Crystal record: CdGa2As2I2 (Fmm2)

CdGa2As2I2 was modelled from CdGa2P2I2 (C2; itself made from ZnGa2S4 by substitution) by rearranging the Ga and Cd atoms into a pattern of space group C2, then replacing P by As.

We optimised the atoms and lattice with plane-wave PBE in VASP, keeping the symmetry. We then ran the hybrid HSE06@PBE (GPAW) and MS2 (GPAW) on the result. For comparison we relaxed it with the machine-learned potential PET-OMat-S.

Computing times, on virtual CPUs of a shared server
Method | k-points | One run
PBE (VASP) | 5×5×5 | not given
MS2 (GPAW) | 5×5×5 | 4.6 min on 2 CPUs
HSE06@PBE (GPAW) | 3×3×3 | 2.3 min on 2 CPUs
PET-OMat-S | n/a | under 1 s on 1 CPU
One run is the wall time to compute the 7-atom cell from scratch, at fixed geometry with those k-points, plus any analysis of its bands, orbitals and charges, which differs between methods.

Spin-orbit coupling is left out of the properties listed below, though the crystal holds I. The formation energy's elemental references include the I2 molecule.

data_CdGa2As2I2
_symmetry_space_group_name_H-M 'Fmm2'
_symmetry_Int_Tables_number 42
_cell_length_a 8.142
_cell_length_b 8.68
_cell_length_c 12.756
_cell_angle_alpha 90
_cell_angle_beta 90
_cell_angle_gamma 90
loop_
_atom_site_label
_atom_site_fract_x
_atom_site_fract_y
_atom_site_fract_z
As1 0 0.2108 0.3789
Cd1 0 0 0.9339
Ga1 0.25 0.25 0.2752
I1 0.2596 0 0.129

Cd has 2 As at 2.61 and 2 I at 3.26 Å; Ga has 2 As at 2.45 and 2 I at 2.86 Å.

Band gap (eV): PBE gives 0.29, HSE06@PBE gives 0.84, MS2 gives 0.45
Formation energy (eV/atom): PBE gives −0.276, PET-OMat-S gives −0.273
Volume per atom (Å³): PBE gives 32.19, PET-OMat-S gives 32.29
Bulk modulus (GPa): PBE gives 18, PET-OMat-S gives 17
Harmonic-mean electron mass (m_e): MS2 gives 0.241
Shear modulus (GPa): PBE gives 10, PET-OMat-S gives 9
Debye temperature from elasticity (K): PBE gives 147, PET-OMat-S gives 143

The PBE gap is so narrow that the bands may be crossed or inverted.

At 0 K, PBE finds no imaginary vibration at the zone centre.